Relaxed structures: Y2AsSb

In Y2AsSb, every Sb atom was replaced by P or Bi. Each began in the structure of Y2AsSb, and the atoms and the lattice relaxed within its symmetry.

Y2AsSb (P4/mmm), relaxed in PBEsol (VASP):
{"group": "P4/mmm", "cell": {"a": 4.203, "c": 5.948}, "sites": [["As", "1c", 0.5, 0.5, 0], ["Sb", "1b", 0, 0, 0.5], ["Y", "1a", 0, 0, 0], ["Y", "1d", 0.5, 0.5, 0.5]]}

Y2AsSb (P4/mmm), relaxed in MS-B86bl (VASP):
{"group": "P4/mmm", "cell": {"a": 4.263, "c": 6.036}, "sites": [["As", "1c", 0.5, 0.5, 0], ["Sb", "1b", 0, 0, 0.5], ["Y", "1a", 0, 0, 0], ["Y", "1d", 0.5, 0.5, 0.5]]}

Y2AsP (P4/mmm), relaxed in MS-B86bl (VASP):
{"group": "P4/mmm", "cell": {"a": 4.078, "c": 5.769}, "sites": [["As", "1c", 0.5, 0.5, 0], ["P", "1b", 0, 0, 0.5], ["Y", "1a", 0, 0, 0], ["Y", "1d", 0.5, 0.5, 0.5]]}

Y2AsBi (P4/mmm), relaxed in MS-B86bl (VASP):
{"group": "P4/mmm", "cell": {"a": 4.305, "c": 6.096}, "sites": [["As", "1c", 0.5, 0.5, 0], ["Bi", "1b", 0, 0, 0.5], ["Y", "1a", 0, 0, 0], ["Y", "1d", 0.5, 0.5, 0.5]]}

Y2AsBi (P4/mmm), held on the lattice of Y2AsSb, relaxed in r2SCAN (VASP):
{"group": "P4/mmm", "cell": {"a": 4.262, "c": 6.033}, "sites": [["As", "1c", 0.5, 0.5, 0], ["Bi", "1b", 0, 0, 0.5], ["Y", "1a", 0, 0, 0], ["Y", "1d", 0.5, 0.5, 0.5]]}

Y2AsBi (P4/mmm), held on the lattice of Y2AsSb, relaxed in PBEsol (VASP):
{"group": "P4/mmm", "cell": {"a": 4.203, "c": 5.948}, "sites": [["As", "1c", 0.5, 0.5, 0], ["Bi", "1b", 0, 0, 0.5], ["Y", "1a", 0, 0, 0], ["Y", "1d", 0.5, 0.5, 0.5]]}

Y2AsBi (P4/mmm), held on the lattice of Y2AsSb, relaxed in MS-B86bl (VASP):
{"group": "P4/mmm", "cell": {"a": 4.263, "c": 6.036}, "sites": [["As", "1c", 0.5, 0.5, 0], ["Bi", "1b", 0, 0, 0.5], ["Y", "1a", 0, 0, 0], ["Y", "1d", 0.5, 0.5, 0.5]]}
